Relaxed structures: NiAs

Biaxial strain was applied to NiAs in the (11-20) plane. Positive strain is tensile. The atoms and the rest of the lattice relaxed, so that the only stress is the imposed one.

NiAs (P63/mmc), -1% biaxial strain in the (11-20) plane, relaxed in PBEsol (our DFT code):
{"group": "Cmcm", "cell": {"a": 3.64, "b": 6.172, "c": 4.892}, "sites": [["As", "4c", 0, 0.3361, 0.75], ["Ni", "4a", 0, 0, 0]]}

NiAs (P63/mmc), -1% biaxial strain in the (11-20) plane, relaxed in PBE (VASP):
{"group": "Cmcm", "cell": {"a": 3.691, "b": 6.259, "c": 4.987}, "sites": [["As", "4c", 0, 0.3361, 0.75], ["Ni", "4a", 0, 0, 0]]}

NiAs (P63/mmc), -1% biaxial strain in the (11-20) plane, relaxed in LDA (CP2K):
{"group": "Cmcm", "cell": {"a": 3.626, "b": 6.145, "c": 4.807}, "sites": [["As", "4c", 0, 0.3363, 0.75], ["Ni", "4a", 0, 0, 0]]}

NiAs (P63/mmc), +1% biaxial strain in the (11-20) plane, relaxed in PBEsol (our DFT code):
{"group": "Cmcm", "cell": {"a": 3.557, "b": 6.296, "c": 4.991}, "sites": [["As", "4c", 0, 0.3304, 0.25], ["Ni", "4a", 0, 0, 0]]}

NiAs (P63/mmc), +1% biaxial strain in the (11-20) plane, relaxed in PBE (VASP):
{"group": "Cmcm", "cell": {"a": 3.608, "b": 6.385, "c": 5.088}, "sites": [["As", "4c", 0, 0.3305, 0.25], ["Ni", "4a", 0, 0, 0]]}

NiAs (P63/mmc), +1% biaxial strain in the (11-20) plane, relaxed in LDA (CP2K):
{"group": "Cmcm", "cell": {"a": 3.539, "b": 6.269, "c": 4.904}, "sites": [["As", "4c", 0, 0.3302, 0.25], ["Ni", "4a", 0, 0, 0]]}

NiAs (P63/mmc), +2% biaxial strain in the (11-20) plane, relaxed in PBEsol (our DFT code):
{"group": "Cmcm", "cell": {"a": 3.513, "b": 6.359, "c": 5.04}, "sites": [["As", "4c", 0, 0.3275, 0.25], ["Ni", "4a", 0, 0, 0]]}

NiAs (P63/mmc), +2% biaxial strain in the (11-20) plane, relaxed in PBE (VASP):
{"group": "Cmcm", "cell": {"a": 3.566, "b": 6.449, "c": 5.139}, "sites": [["As", "4c", 0, 0.3279, 0.25], ["Ni", "4a", 0, 0, 0]]}

NiAs (P63/mmc), +2% biaxial strain in the (11-20) plane, relaxed in LDA (CP2K):
{"group": "Cmcm", "cell": {"a": 3.492, "b": 6.331, "c": 4.953}, "sites": [["As", "4c", 0, 0.3271, 0.25], ["Ni", "4a", 0, 0, 0]]}

NiAs (P63/mmc), +2% biaxial strain in the (11-20) plane, other dimensions held, relaxed in PBEsol (our DFT code):
{"group": "Cmcm", "cell": {"a": 3.599, "b": 6.359, "c": 5.04}, "sites": [["As", "4c", 0, 0.3308, 0.25], ["Ni", "4a", 0, 0, 0]]}

NiAs (P63/mmc), +2% biaxial strain in the (11-20) plane, other dimensions held, relaxed in PBE (VASP):
{"group": "Cmcm", "cell": {"a": 3.65, "b": 6.449, "c": 5.139}, "sites": [["As", "4c", 0, 0.3309, 0.25], ["Ni", "4a", 0, 0, 0]]}

NiAs (P63/mmc), +2% biaxial strain in the (11-20) plane, other dimensions held, relaxed in LDA (CP2K):
{"group": "Cmcm", "cell": {"a": 3.584, "b": 6.331, "c": 4.953}, "sites": [["As", "4c", 0, 0.3307, 0.25], ["Ni", "4a", 0, 0, 0]]}
